IrPtSi2 (P21/m)

The starting structure is that of PtSi (Pnma), with 1/2 of the Pt replaced by Ir in one ordered arrangement.

Method
Structure relaxed by PBE in the program VASP. Relaxed separately: the machine-learned potential SevenNet-l3i5.

Computing times, on virtual CPUs of a shared server
Method | k-points | One run
PBE (VASP) | 7×11×6 | 3.9 min on 1 CPU
SevenNet-l3i5 | n/a | under 1 s on 1 CPU
One run is the wall time to compute the 8-atom cell from scratch, at fixed geometry with those k-points, plus any analysis of its bands, orbitals and charges, which differs between methods.

The density of states is a broadened average over interpolated bands, and can be 20% or more from the value at the Fermi level itself.

Properties
Property | Method and value
Formation energy (eV/atom) | PBE gives −0.735, SevenNet-l3i5 gives −0.686
Volume per atom (Å³) | PBE gives 14.92, SevenNet-l3i5 gives 15.07
Bulk modulus (GPa) | SevenNet-l3i5 gives 178
Density of states at E_F (states/eV per atom) | PBE gives 0.14

It has no band gap in PBE.

Stability
At 0 K, SevenNet-l3i5 finds no imaginary vibration in a supercell of 64 atoms.

Structure
The crystal is monoclinic (P21/m). Its primitive cell in extended XYZ format, in Å:
8
Lattice="5.4729 0 0.032 0 3.5797 0 0.0339 0 6.0946" pbc="T T T"
Si 3.652 0.895 0.494
Si 1.854 2.685 5.633
Si 1.074 0.895 2.553
Si 4.433 2.685 3.574
Ir 2.749 0.895 4.285
Ir 2.758 2.685 1.841
Pt 5.486 0.895 4.895
Pt 0.021 2.685 1.232